Relaxed structures: Cd4SnS3Te2

Hydrostatic pressure was applied to Cd4SnS3Te2. The atoms and the lattice relaxed at each pressure.

Cd4SnS3Te2 (I4mm), at 0.5 GPa, relaxed in r2SCAN:
{"group": "I4mm", "cell": {"a": 4.148, "c": 28.409}, "sites": [["Cd", "2a", 0, 0, 0.4083], ["Cd", "2a", 0, 0, 0.5904], ["Cd", "2a", 0, 0, 0.8157], ["Cd", "2a", 0, 0, 0.9994], ["S", "2a", 0, 0, 0.0918], ["S", "2a", 0, 0, 0.5003], ["S", "2a", 0, 0, 0.9094], ["Sn", "2a", 0, 0, 0.1859], ["Te", "2a", 0, 0, 0.3046], ["Te", "2a", 0, 0, 0.6941]]}

Cd4SnS3Te2 (I4mm), at 0.5 GPa, relaxed in PBE:
{"group": "I4mm", "cell": {"a": 4.178, "c": 28.609}, "sites": [["Cd", "2a", 0, 0, 0.4082], ["Cd", "2a", 0, 0, 0.5904], ["Cd", "2a", 0, 0, 0.816], ["Cd", "2a", 0, 0, 0.9994], ["S", "2a", 0, 0, 0.0918], ["S", "2a", 0, 0, 0.5003], ["S", "2a", 0, 0, 0.9093], ["Sn", "2a", 0, 0, 0.1857], ["Te", "2a", 0, 0, 0.3042], ["Te", "2a", 0, 0, 0.6947]]}

Cd4SnS3Te2 (I4mm), at 1 GPa, relaxed in r2SCAN:
{"group": "I4mm", "cell": {"a": 4.136, "c": 28.323}, "sites": [["Cd", "2a", 0, 0, 0.4082], ["Cd", "2a", 0, 0, 0.5906], ["Cd", "2a", 0, 0, 0.8153], ["Cd", "2a", 0, 0, 0.9994], ["S", "2a", 0, 0, 0.092], ["S", "2a", 0, 0, 0.5003], ["S", "2a", 0, 0, 0.9091], ["Sn", "2a", 0, 0, 0.1864], ["Te", "2a", 0, 0, 0.3043], ["Te", "2a", 0, 0, 0.6945]]}

Cd4SnS3Te2 (I4mm), at 1 GPa, relaxed in PBE:
{"group": "I4mm", "cell": {"a": 4.164, "c": 28.516}, "sites": [["Cd", "2a", 0, 0, 0.408], ["Cd", "2a", 0, 0, 0.5906], ["Cd", "2a", 0, 0, 0.8156], ["Cd", "2a", 0, 0, 0.9993], ["S", "2a", 0, 0, 0.092], ["S", "2a", 0, 0, 0.5003], ["S", "2a", 0, 0, 0.9091], ["Sn", "2a", 0, 0, 0.1861], ["Te", "2a", 0, 0, 0.3038], ["Te", "2a", 0, 0, 0.6952]]}

Cd4SnS3Te2 (I4mm), at 1.5 GPa, relaxed in r2SCAN:
{"group": "I4mm", "cell": {"a": 4.124, "c": 28.245}, "sites": [["Cd", "2a", 0, 0, 0.408], ["Cd", "2a", 0, 0, 0.5907], ["Cd", "2a", 0, 0, 0.815], ["Cd", "2a", 0, 0, 0.9994], ["S", "2a", 0, 0, 0.0921], ["S", "2a", 0, 0, 0.5003], ["S", "2a", 0, 0, 0.9089], ["Sn", "2a", 0, 0, 0.1867], ["Te", "2a", 0, 0, 0.304], ["Te", "2a", 0, 0, 0.6948]]}

Cd4SnS3Te2 (I4mm), at 1.5 GPa, relaxed in PBE:
{"group": "I4mm", "cell": {"a": 4.15, "c": 28.434}, "sites": [["Cd", "2a", 0, 0, 0.4079], ["Cd", "2a", 0, 0, 0.5908], ["Cd", "2a", 0, 0, 0.8153], ["Cd", "2a", 0, 0, 0.9993], ["S", "2a", 0, 0, 0.0921], ["S", "2a", 0, 0, 0.5003], ["S", "2a", 0, 0, 0.9088], ["Sn", "2a", 0, 0, 0.1864], ["Te", "2a", 0, 0, 0.3035], ["Te", "2a", 0, 0, 0.6956]]}
